Hexagonal Fe2Re from first principles

This crystal was built from Fe2W (P63/mmc) by replacing W by Re.

Method
VASP relaxed the cell in PBE, with PBE PAW potentials (Fe, Re), a 450 eV cutoff, Gaussian smearing of 0.1 eV. That geometry also served for r2SCAN (GPAW). A copy was also relaxed with the machine-learned potential SevenNet-l3i5.

Computing times, on virtual CPUs of a shared server
Method | k-points | One run
PBE (VASP) | 8×8×4 | not given
r2SCAN (GPAW) | 8×8×4 | 15 min on 8 CPUs
SevenNet-l3i5 | n/a | under 1 s on 1 CPU
One run is the wall time to compute the 12-atom cell from scratch, at fixed geometry with those k-points, plus any analysis of its bands, orbitals and charges, which differs between methods.

The density of states is a broadened average over interpolated bands, and can be 20% or more from the value at the Fermi level itself. The spins were started parallel, and another order may lie lower.

Structure
Hexagonal, P63/mmc (No. 194), with a = 4.624 Å, c = 7.650 Å
Fe 2a (0, 0, 0), 6h (0.1698, 0.3397, 1/4)
Re 4f (2/3, 1/3, 0.064)

Stability
At 0 K, SevenNet-l3i5 finds a vibration that is very soft or unstable.

Properties
Formation energy (eV/atom): PBE gives −0.010, SevenNet-l3i5 gives −0.100
Spin moment per atom (μB): PBE gives 0.69, r2SCAN gives 1.43
Volume per atom (Å³): PBE gives 11.80, SevenNet-l3i5 gives 11.76
Bulk modulus (GPa): SevenNet-l3i5 gives 263
Density of states within 0.4 eV of E_F (states/eV per atom): PBE gives 1.09, r2SCAN gives 1.03

It has no band gap in PBE, and the states at the Fermi level are mainly Fe d and Re d.